Relaxed structures: TaMoNbWN4

Shear strain was applied to TaMoNbWN4 between [100] and [010]. The strain is the decrease of the right angle between them, in hundredths of a radian. Indices refer to the conventional cell of the ordered crystal (Pmm2). Only the atoms relaxed in the strained cells.

TaMoNbWN4 (Pmm2), relaxed in r2SCAN (VASP):
{"group": "Pmm2", "cell": {"a": 2.869, "b": 2.907, "c": 10.073}, "sites": [["Mo", "1c", 0.5, 0, 0.1641], ["N", "1a", 0, 0, 0.3367], ["N", "1a", 0, 0, 0.8296], ["N", "1b", 0, 0.5, 0.0836], ["N", "1b", 0, 0.5, 0.5847], ["Nb", "1d", 0.5, 0.5, 0.9174], ["Ta", "1d", 0.5, 0.5, 0.4169], ["W", "1c", 0.5, 0, 0.6672]]}

TaMoNbWN4 (Pmm2), relaxed in PBE (GPAW):
{"group": "Pmm2", "cell": {"a": 2.873, "b": 2.913, "c": 10.092}, "sites": [["Mo", "1c", 0.5, 0, 0.1637], ["N", "1a", 0, 0, 0.3362], ["N", "1a", 0, 0, 0.83], ["N", "1b", 0, 0.5, 0.0832], ["N", "1b", 0, 0.5, 0.5852], ["Nb", "1d", 0.5, 0.5, 0.9174], ["Ta", "1d", 0.5, 0.5, 0.4167], ["W", "1c", 0.5, 0, 0.6676]]}

TaMoNbWN4 (Pmm2), +1.5% shear strain between [100] and [010], relaxed in r2SCAN (VASP):
{"group": "P2", "cell": {"a": 2.869, "b": 10.073, "c": 2.907, "beta": 90.86}, "sites": [["Mo", "1c", 0.5, 0.1641, 0], ["N", "1a", 0, 0.3366, 0], ["N", "1a", 0, 0.8296, 0], ["N", "1b", 0, 0.0836, 0.5], ["N", "1b", 0, 0.5847, 0.5], ["Nb", "1d", 0.5, 0.9174, 0.5], ["Ta", "1d", 0.5, 0.4169, 0.5], ["W", "1c", 0.5, 0.6672, 0]]}

TaMoNbWN4 (Pmm2), +1.5% shear strain between [100] and [010], relaxed in PBE (GPAW):
{"group": "P2", "cell": {"a": 2.874, "b": 10.092, "c": 2.913, "beta": 90.86}, "sites": [["Mo", "1c", 0.5, 0.1637, 0], ["N", "1a", 0, 0.3361, 0], ["N", "1a", 0, 0.83, 0], ["N", "1b", 0, 0.0832, 0.5], ["N", "1b", 0, 0.5852, 0.5], ["Nb", "1d", 0.5, 0.9174, 0.5], ["Ta", "1d", 0.5, 0.4168, 0.5], ["W", "1c", 0.5, 0.6676, 0]]}

TaMoNbWN4 (Pmm2), +3% shear strain between [100] and [010], relaxed in r2SCAN (VASP):
{"group": "P2", "cell": {"a": 2.869, "b": 10.073, "c": 2.907, "beta": 91.72}, "sites": [["Mo", "1c", 0.5, 0.1642, 0], ["N", "1a", 0, 0.3365, 0], ["N", "1a", 0, 0.8295, 0], ["N", "1b", 0, 0.0836, 0.5], ["N", "1b", 0, 0.5846, 0.5], ["Nb", "1d", 0.5, 0.9175, 0.5], ["Ta", "1d", 0.5, 0.417, 0.5], ["W", "1c", 0.5, 0.6672, 0]]}

TaMoNbWN4 (Pmm2), +3% shear strain between [100] and [010], relaxed in PBE (GPAW):
{"group": "P2", "cell": {"a": 2.874, "b": 10.092, "c": 2.913, "beta": 91.72}, "sites": [["Mo", "1c", 0.5, 0.1638, 0], ["N", "1a", 0, 0.336, 0], ["N", "1a", 0, 0.8299, 0], ["N", "1b", 0, 0.0832, 0.5], ["N", "1b", 0, 0.5851, 0.5], ["Nb", "1d", 0.5, 0.9175, 0.5], ["Ta", "1d", 0.5, 0.4168, 0.5], ["W", "1c", 0.5, 0.6677, 0]]}

TaMoNbWN4 (Pmm2), +4.5% shear strain between [100] and [010], relaxed in r2SCAN (VASP):
{"group": "P2", "cell": {"a": 2.87, "b": 10.073, "c": 2.908, "beta": 92.58}, "sites": [["Mo", "1c", 0.5, 0.1643, 0], ["N", "1a", 0, 0.3362, 0], ["N", "1a", 0, 0.8294, 0], ["N", "1b", 0, 0.0836, 0.5], ["N", "1b", 0, 0.5845, 0.5], ["Nb", "1d", 0.5, 0.9176, 0.5], ["Ta", "1d", 0.5, 0.4171, 0.5], ["W", "1c", 0.5, 0.6673, 0]]}

TaMoNbWN4 (Pmm2), +4.5% shear strain between [100] and [010], relaxed in PBE (GPAW):
{"group": "P2", "cell": {"a": 2.874, "b": 10.092, "c": 2.913, "beta": 92.58}, "sites": [["Mo", "1c", 0.5, 0.164, 0], ["N", "1a", 0, 0.3357, 0], ["N", "1a", 0, 0.8298, 0], ["N", "1b", 0, 0.0832, 0.5], ["N", "1b", 0, 0.585, 0.5], ["Nb", "1d", 0.5, 0.9176, 0.5], ["Ta", "1d", 0.5, 0.4169, 0.5], ["W", "1c", 0.5, 0.6678, 0]]}
